Crystal record: LuTeF (R-3m)

The starting structure is that of LuSF (R-3m), with S replaced by Te.

The geometry is from PBEsol (VASP, 520 eV cutoff) under symmetry constraints. Single-point runs followed with LAK (VASP). Values from the machine-learned potential PET-MAD-S 1.6 follow a separate relaxation.

Computing times, on virtual CPUs of a shared server
Method | k-points | One run
PBEsol (VASP) | 10×10×10 | 76 s on 4 CPUs
LAK (VASP) | 10×10×10 | 5 min on 4 CPUs
PET-MAD-S 1.6 | n/a | under 1 s on 1 CPU
One run is the wall time to compute the 6-atom cell from scratch, at fixed geometry with those k-points, plus any analysis of its bands, orbitals and charges, which differs between methods.

A machine-learned potential finds that this structure, once disturbed, distorts and gains at least 76 meV per atom. Spin-orbit coupling is left out of the properties listed below, though the crystal holds Te. PBEsol (VASP): With the Lu_3 pseudopotential, Lu's bonds to O and F come out up to about 1% shorter than in all-electron runs with the same functional, and volumes up to 4% smaller.

The crystal is trigonal, R-3m (No. 166, hexagonal axes), with a = 4.002 Å, c = 28.721 Å. Its sites are F 6c (0, 0, 0.1750); Te 6c (0, 0, 0.3960); Lu 3a (0, 0, 0), 3b (0, 0, 1/2).

Property | Method and value
Band gap (eV) | PBEsol gives 0.15, LAK gives 0.63
Formation energy (eV/atom) | PBEsol gives −2.498, PET-MAD-S 1.6 gives −2.764
Volume per atom (Å³) | PBEsol gives 22.13, PET-MAD-S 1.6 gives 22.96
Bulk modulus (GPa) | PET-MAD-S 1.6 gives 65

At 0 K, PET-MAD-S 1.6 finds no imaginary vibration in a supercell of 24 atoms.